Trigonal CuBS2 from first principles

This crystal was built from LiBSe2 (R3m; itself made from ZnTe by substitution) by replacing Se by S, then replacing Li by Cu.

Method
PBE: plane-wave DFT (Quantum ESPRESSO), gave the structure
PET-OMat-S: machine-learned potential, relaxed for itself
r2SCAN: meta-GGA DFT (GPAW), at the PBE geometry
PBEsol: plane-wave DFT (VASP), relaxed for itself

Computing times, on virtual CPUs of a shared server
Method | k-points | One run
PBE (Quantum ESPRESSO) | 9×9×9 | 1.9 min on 1 CPU
PBEsol (VASP) | 9×9×9 | not given
r2SCAN (GPAW) | 9×9×9 | not given
PET-OMat-S | n/a | under 1 s on 1 CPU
One run is the wall time to compute the 4-atom cell from scratch, at fixed geometry with those k-points, plus any analysis of its bands, orbitals and charges, which differs between methods.

A machine-learned potential finds that this structure, once disturbed, distorts and gains at least 146 meV per atom. The formation energy's elemental references include the S8 molecule.

Structure
The crystal is trigonal, R3m (No. 160, hexagonal axes), with a = 3.419 Å, c = 17.574 Å. Its sites are Cu 3a (0, 0, 0.2528); B 3a (0, 0, 0.7586); S 3a (0, 0, 0.8598), 3a (0, 0, 0.3789). Cu has 4 S at 2.22 to 2.23 Å; B has 4 S at 1.78 to 2.14 Å.

Stability
At 0 K, PET-OMat-S finds it unstable against strain.

Properties
Property | PBE | PET-OMat-S | r2SCAN | PBEsol
Band gap (eV) | 0.20 | n/a | 0.38 | 0.15
Formation energy (eV/atom) | −0.117 | −0.118 | n/a | n/a
Volume per atom (Å³) | 14.83 | 14.76 | n/a | 14.28

The PBE gap is so narrow that the bands may be crossed or inverted.

Experiment
A sample of this composition has been made, with a cell that fits I-42d (Kajiki et al., 2007).